MgCdSn2F12 (I4/mmm)

This crystal was modelled from MgSnF6 (Fm-3m) by rearranging the Mg and Sn atoms into a pattern of space group P4/mmm, then replacing 50% of the Mg by Cd in an ordered pattern.

r2SCAN: meta-GGA DFT (VASP), gave the structure
HSE06: hybrid DFT (VASP), at the r2SCAN geometry
PBEsol: plane-wave DFT (GPAW), relaxed for itself
PET-MAD-S 1.6+D3(BJ): machine-learned potential, relaxed for itself

Computing times, on virtual CPUs of a shared Intel Xeon server
Method | k-points | One run
r2SCAN (VASP) | 5×5×5 | not given
r2SCAN (GPAW) | 5×5×5 | 28 min on 8 CPUs
PBEsol (GPAW) | 5×5×5 | 5.5 min on 8 CPUs
HSE06 (VASP) | 3×3×3 | not given
PET-MAD-S 1.6+D3(BJ) | n/a | under 1 s on 1 CPU
One run is the wall time to compute the 16-atom cell from scratch, at fixed geometry with those k-points, plus any analysis of its bands, orbitals and charges, which differs between methods.

A machine-learned potential finds that this structure, once disturbed, distorts and gains at least 32 meV per atom.

Tetragonal, I4/mmm (No. 139), with a = 5.768 Å, c = 16.925 Å
F 4e (0, 0, 0.1421), 4e (0, 0, 0.3650), 8f (1/4, 1/4, 1/4), 8h (0.265, 0.265, 0)
Cd 2a (0, 0, 0)
Mg 2b (0, 0, 1/2)
Sn 4e (0, 0, 0.2536)

Mg has 6 F at 1.92 to 2.29 Å; Cd has 6 F at 2.16 to 2.41 Å; Sn has 6 F at 1.88 to 2.04 Å.

Property | Method and value
Band gap (eV) | r2SCAN gives 0.17, HSE06 gives 1.34, PBEsol gives 0.00
Formation energy (eV/atom) | r2SCAN gives −2.649, PBEsol gives −2.418, PET-MAD-S 1.6+D3(BJ) gives −2.662
Volume per atom (Å³) | r2SCAN gives 17.59, PBEsol gives 17.82, PET-MAD-S 1.6+D3(BJ) gives 17.51
Bulk modulus (GPa) | PET-MAD-S 1.6+D3(BJ) gives 52

The r2SCAN gap is so narrow that the bands may be crossed or inverted. In GPAW, r2SCAN gives a band gap of 0.38 eV.

At 0 K, PET-MAD-S 1.6+D3(BJ) finds it unstable, with imaginary vibration at the zone centre (down to 72i cm⁻¹).